Relaxed structures: Cs2UO4

One point defect at a time was put into Cs2UO4: O vacancy (4-fold site); U vacancy. The perfect cell has 28 atoms. In each cell the atoms and the lattice relaxed.

Cs2UO4 (Cmmm), relaxed in PBEsol:
{"group": "Cmmm", "cell": {"a": 9.05, "b": 11.343, "c": 3.562}, "sites": [["Cs", "4f", 0.25, 0.25, 0.5], ["O", "4h", 0.143, 0, 0.5], ["O", "4i", 0, 0.1694, 0], ["U", "2a", 0, 0, 0]]}

A neutral O vacancy (4-fold site) in Cs2UO4 (Cmmm), 28-atom cell, spin-polarized, relaxed in PBEsol:
{"group": "Imm2", "cell": {"a": 11.539, "b": 14.613, "c": 8.839}, "sites": [["Cs", "4c", 0.2291, 0, 0.2655], ["Cs", "4c", 0.2467, 0.5, 0.2526], ["Cs", "8e", 0.2422, 0.2509, 0.7419], ["O", "2a", 0, 0, 0.1488], ["O", "2a", 0, 0, 0.8524], ["O", "2b", 0, 0.5, 0.1104], ["O", "4d", 0, 0.2447, 0.1517], ["O", "4d", 0, 0.247, 0.8551], ["O", "8e", 0.1667, 0.3696, 0.9989], ["O", "8e", 0.1672, 0.1219, 0.0007], ["U", "4d", 0, 0.1216, 0.9996], ["U", "4d", 0, 0.3627, 0.0081]]}
